Relaxed structures: Ru7Ir3

The amount of Cu in Ru7Ir3 was varied, by putting it in place of one Ru atom (site 1 of 4) in cells of 30 and 10 atoms. In each cell the atoms and the lattice relaxed.

Ru7Ir3 (P-6m2), relaxed in r2SCAN (our DFT code):
{"group": "P-6m2", "cell": {"a": 2.713, "c": 21.526}, "sites": [["Ir", "1d", "1/3", "2/3", 0.5], ["Ir", "2i", "2/3", "1/3", 0.3963], ["Ru", "1e", "2/3", "1/3", 0], ["Ru", "2h", "1/3", "2/3", 0.0989], ["Ru", "2h", "1/3", "2/3", 0.2959], ["Ru", "2i", "2/3", "1/3", 0.1979]]}

Ru7Ir3 (P-6m2), relaxed in BLYP (VASP):
{"group": "P-6m2", "cell": {"a": 2.78, "c": 22.026}, "sites": [["Ir", "1d", "1/3", "2/3", 0.5], ["Ir", "2i", "2/3", "1/3", 0.3957], ["Ru", "1e", "2/3", "1/3", 0], ["Ru", "2h", "1/3", "2/3", 0.0987], ["Ru", "2h", "1/3", "2/3", 0.2952], ["Ru", "2i", "2/3", "1/3", 0.1976]]}

Ru7Ir3 (P-6m2), relaxed in r2SCAN+rVV10 (our DFT code):
{"group": "P-6m2", "cell": {"a": 2.706, "c": 21.476}, "sites": [["Ir", "1d", "1/3", "2/3", 0.5], ["Ir", "2i", "2/3", "1/3", 0.3963], ["Ru", "1e", "2/3", "1/3", 0], ["Ru", "2h", "1/3", "2/3", 0.0989], ["Ru", "2h", "1/3", "2/3", 0.2959], ["Ru", "2i", "2/3", "1/3", 0.1979]]}

Ru7Ir3 (P-6m2), relaxed in HSE12s (our DFT code):
{"group": "P-6m2", "cell": {"a": 2.685, "c": 21.301}, "sites": [["Ir", "1d", "1/3", "2/3", 0.5], ["Ir", "2i", "2/3", "1/3", 0.395], ["Ru", "1e", "2/3", "1/3", 0], ["Ru", "2h", "1/3", "2/3", 0.0988], ["Ru", "2h", "1/3", "2/3", 0.2944], ["Ru", "2i", "2/3", "1/3", 0.197]]}

Ru7Ir3 (P-6m2), relaxed in HSE06 (our DFT code):
{"group": "P-6m2", "cell": {"a": 2.695, "c": 21.371}, "sites": [["Ir", "1d", "1/3", "2/3", 0.5], ["Ir", "2i", "2/3", "1/3", 0.3953], ["Ru", "1e", "2/3", "1/3", 0], ["Ru", "2h", "1/3", "2/3", 0.0988], ["Ru", "2h", "1/3", "2/3", 0.2947], ["Ru", "2i", "2/3", "1/3", 0.1972]]}

Cu substituting for Ru (site 1 of 4) in Ru7Ir3 (P-6m2), 4.76% Cu, relaxed in r2SCAN (our DFT code):
{"group": "P31m", "cell": {"a": 4.69, "c": 21.539}, "sites": [["Cu", "1a", 0, 0, 0.9009], ["Ir", "1a", 0, 0, 0.5002], ["Ir", "2b", "1/3", "2/3", 0.5002], ["Ir", "3c", 0, 0.6661, 0.6041], ["Ir", "3c", 0, 0.6672, 0.3961], ["Ru", "1a", 0, 0, 0.0984], ["Ru", "1a", 0, 0, 0.2953], ["Ru", "1a", 0, 0, 0.7047], ["Ru", "2b", "1/3", "2/3", 0.099], ["Ru", "2b", "1/3", "2/3", 0.296], ["Ru", "2b", "1/3", "2/3", 0.7041], ["Ru", "2b", "1/3", "2/3", 0.9011], ["Ru", "3c", 0, 0.6659, 0.1977], ["Ru", "3c", 0, 0.6678, 0.801], ["Ru", "3c", 0, 0.6686, 0.0009]]}

Cu substituting for Ru (site 1 of 4) in Ru7Ir3 (P-6m2), 4.76% Cu, relaxed in PBEsol (our DFT code):
{"group": "P31m", "cell": {"a": 4.67, "c": 21.461}, "sites": [["Cu", "1a", 0, 0, 0.0991], ["Ir", "1a", 0, 0, 0.4998], ["Ir", "2b", "1/3", "2/3", 0.4998], ["Ir", "3c", 0, 0.3328, 0.6038], ["Ir", "3c", 0, 0.3338, 0.3959], ["Ru", "1a", 0, 0, 0.2953], ["Ru", "1a", 0, 0, 0.7046], ["Ru", "1a", 0, 0, 0.9016], ["Ru", "2b", "1/3", "2/3", 0.0989], ["Ru", "2b", "1/3", "2/3", 0.2958], ["Ru", "2b", "1/3", "2/3", 0.704], ["Ru", "2b", "1/3", "2/3", 0.901], ["Ru", "3c", 0, 0.3316, 0.9992], ["Ru", "3c", 0, 0.3324, 0.1988], ["Ru", "3c", 0, 0.334, 0.8024]]}

Cu substituting for Ru (site 1 of 4) in Ru7Ir3 (P-6m2), 4.76% Cu, relaxed in r2SCAN+rVV10 (our DFT code):
{"group": "P31m", "cell": {"a": 4.678, "c": 21.488}, "sites": [["Cu", "1a", 0, 0, 0.9009], ["Ir", "1a", 0, 0, 0.5002], ["Ir", "2b", "1/3", "2/3", 0.5002], ["Ir", "3c", 0, 0.6662, 0.6041], ["Ir", "3c", 0, 0.6672, 0.3962], ["Ru", "1a", 0, 0, 0.0984], ["Ru", "1a", 0, 0, 0.2953], ["Ru", "1a", 0, 0, 0.7047], ["Ru", "2b", "1/3", "2/3", 0.099], ["Ru", "2b", "1/3", "2/3", 0.296], ["Ru", "2b", "1/3", "2/3", 0.7041], ["Ru", "2b", "1/3", "2/3", 0.9011], ["Ru", "3c", 0, 0.666, 0.1976], ["Ru", "3c", 0, 0.668, 0.8011], ["Ru", "3c", 0, 0.6688, 0.0008]]}

Cu substituting for Ru (site 1 of 4) in Ru7Ir3 (P-6m2), 4.76% Cu, relaxed in HSE12s (our DFT code):
{"group": "P31m", "cell": {"a": 4.643, "c": 21.329}, "sites": [["Cu", "1a", 0, 0, 0.0988], ["Ir", "1a", 0, 0, 0.4997], ["Ir", "2b", "1/3", "2/3", 0.4999], ["Ir", "3c", 0, 0.6658, 0.3954], ["Ir", "3c", 0, 0.6675, 0.6046], ["Ru", "1a", 0, 0, 0.2948], ["Ru", "1a", 0, 0, 0.7055], ["Ru", "1a", 0, 0, 0.9016], ["Ru", "2b", "1/3", "2/3", 0.0989], ["Ru", "2b", "1/3", "2/3", 0.2957], ["Ru", "2b", "1/3", "2/3", 0.7045], ["Ru", "2b", "1/3", "2/3", 0.9006], ["Ru", "3c", 0, 0.6654, 0.8026], ["Ru", "3c", 0, 0.6667, 0.1993], ["Ru", "3c", 0, 0.6674, 0.9983]]}

Cu substituting for Ru (site 1 of 4) in Ru7Ir3 (P-6m2), 4.76% Cu, relaxed in HSE06 (our DFT code):
{"group": "P31m", "cell": {"a": 4.66, "c": 21.4}, "sites": [["Cu", "1a", 0, 0, 0.901], ["Ir", "1a", 0, 0, 0.5003], ["Ir", "2b", "1/3", "2/3", 0.5001], ["Ir", "3c", 0, 0.3325, 0.3956], ["Ir", "3c", 0, 0.3342, 0.6044], ["Ru", "1a", 0, 0, 0.0984], ["Ru", "1a", 0, 0, 0.2947], ["Ru", "1a", 0, 0, 0.7051], ["Ru", "2b", "1/3", "2/3", 0.0995], ["Ru", "2b", "1/3", "2/3", 0.2958], ["Ru", "2b", "1/3", "2/3", 0.7041], ["Ru", "2b", "1/3", "2/3", 0.9011], ["Ru", "3c", 0, 0.3324, 0.0015], ["Ru", "3c", 0, 0.3333, 0.8007], ["Ru", "3c", 0, 0.3345, 0.1975]]}

Cu substituting for Ru (site 1 of 4) in Ru7Ir3 (P-6m2), 14.3% Cu, relaxed in r2SCAN (our DFT code):
10
Lattice="2.7081 0 0 -1.354 2.3453 0 0 0 21.4493" pbc="T T T"
Ru 1.354 0.782 0.012
Ru 0 1.564 2.083
Ru 1.354 0.782 4.217
Ru 0 1.564 6.341
Ir 1.354 0.782 8.5
Ir 0 1.564 10.741
Ir 1.354 0.782 12.976
Ru 0 1.564 15.139
Ru 1.354 0.782 17.186
Cu 0 1.564 19.326

Cu substituting for Ru (site 1 of 4) in Ru7Ir3 (P-6m2), 14.3% Cu, relaxed in PBEsol (our DFT code):
10
Lattice="2.6965 0 0 -1.3482 2.3352 0 0 0 21.3698" pbc="T T T"
Ru 1.348 0.778 0.009
Ru 0 1.557 2.074
Ru 1.348 0.778 4.2
Ru 0 1.557 6.317
Ir 1.348 0.778 8.469
Ir 0 1.557 10.701
Ir 1.348 0.778 12.928
Ru 0 1.557 15.084
Ru 1.348 0.778 17.127
Cu 0 1.557 19.255

Cu substituting for Ru (site 1 of 4) in Ru7Ir3 (P-6m2), 14.3% Cu, relaxed in BLYP (VASP):
10
Lattice="2.7767 0 0 -1.3884 2.4047 0 0 0 21.9917" pbc="T T T"
Ru 1.388 0.802 0.032
Ru 0 1.603 2.145
Ru 1.388 0.802 4.326
Ru 0 1.603 6.49
Ir 1.388 0.802 8.702
Ir 0 1.603 11.009
Ir 1.388 0.802 13.309
Ru 0 1.603 15.523
Ru 1.388 0.802 17.609
Cu 0 1.603 19.819

Cu substituting for Ru (site 1 of 4) in Ru7Ir3 (P-6m2), 14.3% Cu, relaxed in r2SCAN+rVV10 (our DFT code):
10
Lattice="2.7009 0 0 -1.3504 2.339 0 0 0 21.3914" pbc="T T T"
Ru 1.35 0.78 0.006
Ru 0 1.559 2.075
Ru 1.35 0.78 4.204
Ru 0 1.559 6.323
Ir 1.35 0.78 8.478
Ir 0 1.559 10.713
Ir 1.35 0.78 12.942
Ru 0 1.559 15.1
Ru 1.35 0.78 17.146
Cu 0 1.559 19.274

Cu substituting for Ru (site 1 of 4) in Ru7Ir3 (P-6m2), 14.3% Cu, relaxed in HSE12s (our DFT code):
10
Lattice="2.6791 0 0 -1.3396 2.3202 0 0 0 21.392" pbc="T T T"
Ru 1.34 0.773 0.086
Ru 0 1.547 2.12
Ru 1.34 0.773 4.218
Ru 0 1.547 6.304
Ir 1.34 0.773 8.45
Ir 0 1.547 10.704
Ir 1.34 0.773 12.93
Ru 0 1.547 15.078
Ru 1.34 0.773 17.09
Cu 0 1.547 19.284

Cu substituting for Ru (site 1 of 4) in Ru7Ir3 (P-6m2), 14.3% Cu, relaxed in HSE06 (our DFT code):
10
Lattice="2.6889 0 0 -1.3445 2.3287 0 0 0 21.4307" pbc="T T T"
Ru 1.344 0.776 0.069
Ru 0 1.552 2.114
Ru 1.344 0.776 4.22
Ru 0 1.552 6.317
Ir 1.344 0.776 8.469
Ir 0 1.552 10.728
Ir 1.344 0.776 12.957
Ru 0 1.552 15.112
Ru 1.344 0.776 17.135
Cu 0 1.552 19.318
